Relaxed structures: Mn3Ir

Films of Mn3Ir were cut with (0001) or (10-10) faces. Each has the bulk's composition, and bare surfaces. The in-plane lattice was held at the bulk's, and all atoms relaxed.

The (10-10) surface of Mn3Ir (P63/mmc), 8.9 Å film, relaxed in PBEsol (GPAW) (doubtful):
16
Lattice="4.0065 0 0 0 5.1143 0 0 0 20.3819" pbc="T T F"
Ir 1.002 0 6.562
Mn 1.002 2.557 6.661
Mn 3.005 1.382 7.289
Mn 3.005 3.732 7.289
Mn 1.002 1.368 8.661
Mn 1.002 3.747 8.661
Mn 3.005 2.557 9.363
Ir 3.005 0 9.456
Ir 1.002 2.557 10.926
Mn 1.002 0 11.019
Mn 3.005 1.19 11.721
Mn 3.005 3.925 11.721
Mn 1.002 1.175 13.093
Mn 1.002 3.939 13.093
Mn 3.005 0 13.721
Ir 3.005 2.557 13.82
